Relaxed structures: Ti4IrCu

In Ti4IrCu, every Cu atom was replaced by Zn, Ag or Au. Each began in the structure of Ti4IrCu, and the atoms and the lattice relaxed within its symmetry.

Ti4IrCu (P4/mmm), relaxed in optB88-vdW (VASP):
{"group": "P4/mmm", "cell": {"a": 3.025, "c": 10.129}, "sites": [["Cu", "1d", 0.5, 0.5, 0.5], ["Ir", "1a", 0, 0, 0], ["Ti", "2g", 0, 0, 0.3364], ["Ti", "2h", 0.5, 0.5, 0.1603]]}

Ti4IrCu (P4/mmm), relaxed in MS0 (VASP):
{"group": "P4/mmm", "cell": {"a": 2.998, "c": 10.228}, "sites": [["Cu", "1d", 0.5, 0.5, 0.5], ["Ir", "1a", 0, 0, 0], ["Ti", "2g", 0, 0, 0.3377], ["Ti", "2h", 0.5, 0.5, 0.1588]]}

Ti4IrCu (P4/mmm), relaxed in HSE06 (our DFT code):
{"group": "P4/mmm", "cell": {"a": 2.995, "c": 10.256}, "sites": [["Cu", "1d", 0.5, 0.5, 0.5], ["Ir", "1a", 0, 0, 0], ["Ti", "2g", 0, 0, 0.3338], ["Ti", "2h", 0.5, 0.5, 0.1584]]}

Ti4IrCu (P4/mmm), relaxed in LDA (SIESTA):
{"group": "P4/mmm", "cell": {"a": 2.98, "c": 9.839}, "sites": [["Cu", "1d", 0.5, 0.5, 0.5], ["Ir", "1a", 0, 0, 0], ["Ti", "2g", 0, 0, 0.3384], ["Ti", "2h", 0.5, 0.5, 0.1616]]}

Ti4IrZn (P4/mmm), relaxed in PBEsol (our DFT code):
{"group": "P4/mmm", "cell": {"a": 3.031, "c": 10.015}, "sites": [["Ir", "1a", 0, 0, 0], ["Ti", "2g", 0, 0, 0.3327], ["Ti", "2h", 0.5, 0.5, 0.1584], ["Zn", "1d", 0.5, 0.5, 0.5]]}

Ti4IrZn (P4/mmm), relaxed in optB88-vdW (VASP):
{"group": "P4/mmm", "cell": {"a": 3.06, "c": 10.12}, "sites": [["Ir", "1a", 0, 0, 0], ["Ti", "2g", 0, 0, 0.332], ["Ti", "2h", 0.5, 0.5, 0.1586], ["Zn", "1d", 0.5, 0.5, 0.5]]}

Ti4IrZn (P4/mmm), relaxed in MS0 (VASP):
{"group": "P4/mmm", "cell": {"a": 3.028, "c": 10.275}, "sites": [["Ir", "1a", 0, 0, 0], ["Ti", "2g", 0, 0, 0.3319], ["Ti", "2h", 0.5, 0.5, 0.1565], ["Zn", "1d", 0.5, 0.5, 0.5]]}

Ti4IrZn (P4/mmm), relaxed in r2SCAN+SOC (our DFT code):
{"group": "P4/mmm", "cell": {"a": 3.047, "c": 10.143}, "sites": [["Ir", "1a", 0, 0, 0], ["Ti", "2g", 0, 0, 0.3323], ["Ti", "2h", 0.5, 0.5, 0.1577], ["Zn", "1d", 0.5, 0.5, 0.5]]}

Ti4IrZn (P4/mmm), relaxed in HSE06 (our DFT code):
{"group": "P4/mmm", "cell": {"a": 3.015, "c": 10.343}, "sites": [["Ir", "1a", 0, 0, 0], ["Ti", "2g", 0, 0, 0.3289], ["Ti", "2h", 0.5, 0.5, 0.1568], ["Zn", "1d", 0.5, 0.5, 0.5]]}

Ti4IrZn (P4/mmm), relaxed in LDA (SIESTA):
{"group": "P4/mmm", "cell": {"a": 3.016, "c": 9.801}, "sites": [["Ir", "1a", 0, 0, 0], ["Ti", "2g", 0, 0, 0.3343], ["Ti", "2h", 0.5, 0.5, 0.1603], ["Zn", "1d", 0.5, 0.5, 0.5]]}

Ti4IrAg (P4/mmm), relaxed in optB88-vdW (VASP):
{"group": "P4/mmm", "cell": {"a": 3.026, "c": 10.731}, "sites": [["Ag", "1d", 0.5, 0.5, 0.5], ["Ir", "1a", 0, 0, 0], ["Ti", "2g", 0, 0, 0.3173], ["Ti", "2h", 0.5, 0.5, 0.1515]]}

Ti4IrAg (P4/mmm), relaxed in MS0 (VASP):
{"group": "P4/mmm", "cell": {"a": 3.006, "c": 10.777}, "sites": [["Ag", "1d", 0.5, 0.5, 0.5], ["Ir", "1a", 0, 0, 0], ["Ti", "2g", 0, 0, 0.3199], ["Ti", "2h", 0.5, 0.5, 0.1506]]}

Ti4IrAg (P4/mmm), relaxed in r2SCAN+SOC (our DFT code):
{"group": "P4/mmm", "cell": {"a": 3.014, "c": 10.758}, "sites": [["Ag", "1d", 0.5, 0.5, 0.5], ["Ir", "1a", 0, 0, 0], ["Ti", "2g", 0, 0, 0.3176], ["Ti", "2h", 0.5, 0.5, 0.1506]]}

Ti4IrAg (P4/mmm), relaxed in LDA (SIESTA):
{"group": "P4/mmm", "cell": {"a": 2.984, "c": 10.412}, "sites": [["Ag", "1d", 0.5, 0.5, 0.5], ["Ir", "1a", 0, 0, 0], ["Ti", "2g", 0, 0, 0.3195], ["Ti", "2h", 0.5, 0.5, 0.1529]]}

Ti4IrAu (P4/mmm), relaxed in optB88-vdW (VASP):
{"group": "P4/mmm", "cell": {"a": 3.054, "c": 10.472}, "sites": [["Au", "1d", 0.5, 0.5, 0.5], ["Ir", "1a", 0, 0, 0], ["Ti", "2g", 0, 0, 0.3219], ["Ti", "2h", 0.5, 0.5, 0.1538]]}

Ti4IrAu (P4/mmm), relaxed in MS0 (VASP):
{"group": "P4/mmm", "cell": {"a": 3.023, "c": 10.555}, "sites": [["Au", "1d", 0.5, 0.5, 0.5], ["Ir", "1a", 0, 0, 0], ["Ti", "2g", 0, 0, 0.3257], ["Ti", "2h", 0.5, 0.5, 0.1532]]}

Ti4IrAu (P4/mmm), relaxed in r2SCAN+SOC (our DFT code):
{"group": "P4/mmm", "cell": {"a": 3.039, "c": 10.471}, "sites": [["Au", "1d", 0.5, 0.5, 0.5], ["Ir", "1a", 0, 0, 0], ["Ti", "2g", 0, 0, 0.3237], ["Ti", "2h", 0.5, 0.5, 0.1535]]}

Ti4IrAu (P4/mmm), relaxed in LDA (SIESTA):
{"group": "P4/mmm", "cell": {"a": 3.019, "c": 10.126}, "sites": [["Au", "1d", 0.5, 0.5, 0.5], ["Ir", "1a", 0, 0, 0], ["Ti", "2g", 0, 0, 0.3234], ["Ti", "2h", 0.5, 0.5, 0.1551]]}

Ti4IrAu (P4/mmm), held on the lattice of Ti4IrCu, relaxed in r2SCAN (our DFT code):
{"group": "P4/mmm", "cell": {"a": 3.015, "c": 10.127}, "sites": [["Au", "1d", 0.5, 0.5, 0.5], ["Ir", "1a", 0, 0, 0], ["Ti", "2g", 0, 0, 0.3239], ["Ti", "2h", 0.5, 0.5, 0.1556]]}

Ti4IrAu (P4/mmm), held on the lattice of Ti4IrCu, relaxed in PBEsol (our DFT code):
{"group": "P4/mmm", "cell": {"a": 2.998, "c": 10.006}, "sites": [["Au", "1d", 0.5, 0.5, 0.5], ["Ir", "1a", 0, 0, 0], ["Ti", "2g", 0, 0, 0.3238], ["Ti", "2h", 0.5, 0.5, 0.1562]]}

Ti4IrAu (P4/mmm), held on the lattice of Ti4IrCu, relaxed in optB88-vdW (VASP):
{"group": "P4/mmm", "cell": {"a": 3.025, "c": 10.126}, "sites": [["Au", "1d", 0.5, 0.5, 0.5], ["Ir", "1a", 0, 0, 0], ["Ti", "2g", 0, 0, 0.3231], ["Ti", "2h", 0.5, 0.5, 0.1563]]}

Ti4IrAu (P4/mmm), held on the lattice of Ti4IrCu, relaxed in MS0 (VASP):
{"group": "P4/mmm", "cell": {"a": 2.998, "c": 10.228}, "sites": [["Au", "1d", 0.5, 0.5, 0.5], ["Ir", "1a", 0, 0, 0], ["Ti", "2g", 0, 0, 0.3258], ["Ti", "2h", 0.5, 0.5, 0.155]]}

Ti4IrAu (P4/mmm), held on the lattice of Ti4IrCu, relaxed in r2SCAN+SOC (our DFT code):
{"group": "P4/mmm", "cell": {"a": 3.014, "c": 10.137}, "sites": [["Au", "1d", 0.5, 0.5, 0.5], ["Ir", "1a", 0, 0, 0], ["Ti", "2g", 0, 0, 0.3244], ["Ti", "2h", 0.5, 0.5, 0.1557]]}

Ti4IrAu (P4/mmm), held on the lattice of Ti4IrCu, relaxed in HSE06 (our DFT code):
{"group": "P4/mmm", "cell": {"a": 2.995, "c": 10.255}, "sites": [["Au", "1d", 0.5, 0.5, 0.5], ["Ir", "1a", 0, 0, 0], ["Ti", "2g", 0, 0, 0.3221], ["Ti", "2h", 0.5, 0.5, 0.1549]]}

Ti4IrAu (P4/mmm), held on the lattice of Ti4IrCu, relaxed in LDA (SIESTA):
{"group": "P4/mmm", "cell": {"a": 2.98, "c": 9.84}, "sites": [["Au", "1d", 0.5, 0.5, 0.5], ["Ir", "1a", 0, 0, 0], ["Ti", "2g", 0, 0, 0.3241], ["Ti", "2h", 0.5, 0.5, 0.1575]]}
